Relaxed structures: RuIr6Ga

In RuIr6Ga, one Ga atom in 4 was replaced by Zn, Ge or Hg. All runs used one cell of 32 atoms, in which the atoms and the lattice relaxed.

Zn substituting for Ga in RuIr6Ga (P4/mmm), 1 in 4, relaxed in r2SCAN:
{"group": "I4/mmm", "cell": {"a": 7.662, "c": 15.366}, "sites": [["Ga", "2b", 0, 0, 0.5], ["Ga", "4c", 0, 0.5, 0], ["Ir", "8f", 0.25, 0.25, 0.25], ["Ir", "8h", 0.249, 0.249, 0.5], ["Ir", "16n", 0, 0.2498, 0.3721], ["Ir", "16n", 0, 0.25, 0.1275], ["Ru", "4d", 0, 0.5, 0.25], ["Ru", "4e", 0, 0, 0.2495], ["Zn", "2a", 0, 0, 0]]}

Zn substituting for Ga in RuIr6Ga (P4/mmm), 1 in 4, relaxed in PBEsol:
{"group": "I4/mmm", "cell": {"a": 7.633, "c": 15.313}, "sites": [["Ga", "2b", 0, 0, 0.5], ["Ga", "4c", 0, 0.5, 0], ["Ir", "8f", 0.25, 0.25, 0.25], ["Ir", "8h", 0.2491, 0.2491, 0.5], ["Ir", "16n", 0, 0.2498, 0.372], ["Ir", "16n", 0, 0.2499, 0.1276], ["Ru", "4d", 0, 0.5, 0.25], ["Ru", "4e", 0, 0, 0.2495], ["Zn", "2a", 0, 0, 0]]}

Ge substituting for Ga in RuIr6Ga (P4/mmm), 1 in 4, relaxed in r2SCAN:
{"group": "I4/mmm", "cell": {"a": 7.667, "c": 15.371}, "sites": [["Ga", "2b", 0, 0, 0.5], ["Ga", "4c", 0, 0.5, 0], ["Ge", "2a", 0, 0, 0], ["Ir", "8f", 0.25, 0.25, 0.25], ["Ir", "8h", 0.2492, 0.2492, 0], ["Ir", "16n", 0, 0.2501, 0.3724], ["Ir", "16n", 0, 0.2501, 0.1279], ["Ru", "4d", 0, 0.5, 0.25], ["Ru", "4e", 0, 0, 0.2503]]}

Ge substituting for Ga in RuIr6Ga (P4/mmm), 1 in 4, relaxed in PBEsol:
{"group": "I4/mmm", "cell": {"a": 7.637, "c": 15.325}, "sites": [["Ga", "2b", 0, 0, 0.5], ["Ga", "4c", 0, 0.5, 0], ["Ge", "2a", 0, 0, 0], ["Ir", "8f", 0.25, 0.25, 0.25], ["Ir", "8h", 0.2491, 0.2491, 0], ["Ir", "16n", 0, 0.2501, 0.1281], ["Ir", "16n", 0, 0.2501, 0.3722], ["Ru", "4d", 0, 0.5, 0.25], ["Ru", "4e", 0, 0, 0.2503]]}

Hg substituting for Ga in RuIr6Ga (P4/mmm), 1 in 4, relaxed in r2SCAN:
{"group": "I4/mmm", "cell": {"a": 7.689, "c": 15.457}, "sites": [["Ga", "2b", 0, 0, 0.5], ["Ga", "4c", 0, 0.5, 0], ["Hg", "2a", 0, 0, 0], ["Ir", "8f", 0.25, 0.25, 0.25], ["Ir", "8h", 0.242, 0.242, 0.5], ["Ir", "16n", 0, 0.2487, 0.3711], ["Ir", "16n", 0, 0.2542, 0.1291], ["Ru", "4d", 0, 0.5, 0.25], ["Ru", "4e", 0, 0, 0.2489]]}

Hg substituting for Ga in RuIr6Ga (P4/mmm), 1 in 4, relaxed in PBEsol:
{"group": "I4/mmm", "cell": {"a": 7.659, "c": 15.401}, "sites": [["Ga", "2b", 0, 0, 0.5], ["Ga", "4c", 0, 0.5, 0], ["Hg", "2a", 0, 0, 0], ["Ir", "8f", 0.25, 0.25, 0.25], ["Ir", "8h", 0.2424, 0.2424, 0.5], ["Ir", "16n", 0, 0.2487, 0.371], ["Ir", "16n", 0, 0.2539, 0.1291], ["Ru", "4d", 0, 0.5, 0.25], ["Ru", "4e", 0, 0, 0.249]]}
